Relaxed structures: MgGeN2

In MgGeN2, every Ge atom was replaced by Si or Sn. Each began in the structure of MgGeN2, and the atoms and the lattice relaxed within its symmetry.

MgGeN2 (R3m), relaxed in LDA:
{"group": "R3m", "cell": {"a": 3.168, "c": 16.043}, "sites": [["Ge", "3a", 0, 0, 0.9919], ["Mg", "3a", 0, 0, 0.5036], ["N", "3a", 0, 0, 0.3715], ["N", "3a", 0, 0, 0.883]]}

MgSiN2 (R3m), relaxed in LDA:
{"group": "R3m", "cell": {"a": 3.047, "c": 15.748}, "sites": [["Mg", "3a", 0, 0, 0.497], ["N", "3a", 0, 0, 0.1119], ["N", "3a", 0, 0, 0.6326], ["Si", "3a", 0, 0, 0.0084]]}

MgSiN2 (R3m), held on the lattice of MgGeN2, relaxed in LDA:
{"group": "R3m", "cell": {"a": 3.168, "c": 16.043}, "sites": [["Mg", "3a", 0, 0, 0.4948], ["N", "3a", 0, 0, 0.1119], ["N", "3a", 0, 0, 0.6341], ["Si", "3a", 0, 0, 0.0092]]}
